Tetragonal WIr3Ga2 from first principles

WIr3Ga2 was modelled from WIr3Al2 (P4/mmm) by replacing Al by Ga.

Structure relaxed by r2SCAN in our DFT code. Relaxed separately: the hybrid HSE06 (our DFT code), PBEsol (our DFT code) and the machine-learned potential PET-OMat-S.

Computing times, on virtual CPUs of a shared AMD EPYC server
Method | k-points | One run
r2SCAN (our DFT code) | 12×12×4 | 40 s on 1 CPU
PBEsol (our DFT code) | 12×12×4 | 33 s on 1 CPU
r2SCAN+SOC (VASP) | 12×12×4 | not given
rSCAN (VASP) | 12×12×4 | not given
r2SCAN-L (VASP) | 12×12×4 | not given
HSE06 (our DFT code) | 10×10×3 | 27 s on 4 CPUs
PET-OMat-S | n/a | under 1 s on 1 CPU
One run is the wall time to compute the 6-atom cell from scratch, at fixed geometry with those k-points, plus any analysis of its bands, orbitals and charges, which differs between methods.

HSE06 tends to make a metal's bands too wide and its moments too large, so a GGA is often nearer to measurement. The density of states is a broadened average over interpolated bands, and can be 20% or more from the value at the Fermi level itself.

The crystal is tetragonal (P4/mmm). Its primitive cell in POSCAR format:
WIr3Ga2
1.0
2.8553 0 0
0 2.8553 0
0 0 10.4521
Ga W Ir
2 1 3
Direct
0 0 0.3415
0 0 0.6585
0 0 0
0.5 0.5 0.5
0.5 0.5 0.1769
0.5 0.5 0.8231

At 0 K, PBEsol finds no imaginary vibration at the zone centre.

Formation energy (eV/atom): r2SCAN gives −0.387, HSE06 gives −0.491, PBEsol gives −0.371, PET-OMat-S gives −0.359
Volume per atom (Å³): r2SCAN gives 14.20, HSE06 gives 14.05, PBEsol gives 14.10, PET-OMat-S gives 14.60
Bulk modulus (GPa): r2SCAN gives 273, HSE06 gives 281, PBEsol gives 273, PET-OMat-S gives 237
Density of states at E_F (states/eV per atom): r2SCAN gives 0.34, HSE06 gives 0.27, PBEsol gives 0.36
Shear modulus (GPa): r2SCAN gives 116, PBEsol gives 117, PET-OMat-S gives 101
Debye temperature from elasticity (K): r2SCAN gives 354, PBEsol gives 355, PET-OMat-S gives 331
Highest phonon at Γ (cm⁻¹): HSE06 gives 251, PBEsol gives 245, PET-OMat-S gives 234

It has no band gap in r2SCAN, and the states at the Fermi level are mainly Ir d and W d. It has none in HSE06 either.